LuIn4GaN6 (C2/m)

This crystal was modelled from ScIn4GaN6 (C2/m; itself made from InN by substitution) by replacing Sc by Lu.

The geometry is from HSE06 (our DFT code, 420 eV cutoff) under symmetry constraints. Values from r2SCAN (our DFT code) and the machine-learned potential PET-OMAD-S follow a separate relaxation.

Computing times, on virtual CPUs of a shared AMD EPYC server
Method | k-points | One run
HSE06 (our DFT code) | 8×5×8 | 57 s on 8 CPUs
r2SCAN (our DFT code) | 8×5×8 | 70 s on 1 CPU
RS-DDH (our DFT code) | 5×3×5 | 50 s on 2 CPUs
PET-OMAD-S | n/a | under 1 s on 1 CPU
One run is the wall time to compute the 12-atom cell from scratch, at fixed geometry with those k-points, plus any analysis of its bands, orbitals and charges, which differs between methods. One run of RS-DDH (our DFT code) leaves out the run for its permittivity.

The crystal is monoclinic (C2/m). Its primitive cell in extended XYZ format, in Å:
12
Lattice="0 3.2554 0 -1.8938 0 5.3179 6.5624 -1.6277 5.2946" pbc="T T T"
N 3.798 1.628 9.426
N 4.679 0 6.614
N -0.011 1.628 3.999
N 0.87 0 1.186
N 2.814 0 3.951
N 1.854 1.628 6.661
Lu -0.947 0 2.659
Ga 0 1.628 0
In 3.778 1.628 5.313
In 2.795 0 7.979
In 0.89 0 5.299
In 1.874 1.628 2.634

At 0 K, PBEsol in our DFT code finds it unstable, with imaginary vibration at the zone centre (down to 33i cm⁻¹).

Property | Method and value
Band gap (eV) | HSE06 gives 1.18, r2SCAN gives 0.52
Formation energy (eV/atom) | HSE06 gives −0.097, r2SCAN gives −0.281, PET-OMAD-S gives −0.173
Volume per atom (Å³) | HSE06 gives 12.19, r2SCAN gives 12.28, PET-OMAD-S gives 12.14
Bulk modulus (GPa) | PET-OMAD-S gives 179
Harmonic-mean electron mass (m_e) | r2SCAN gives 0.096
Harmonic-mean hole mass (m_e) | r2SCAN gives 0.40

In HSE06 the gap is direct. Local-orbital PBEsol in the program CP2K disagrees on the band gap, giving 0.06 eV. PBEsol in our DFT code disagrees on the band gap, giving 0.12 eV.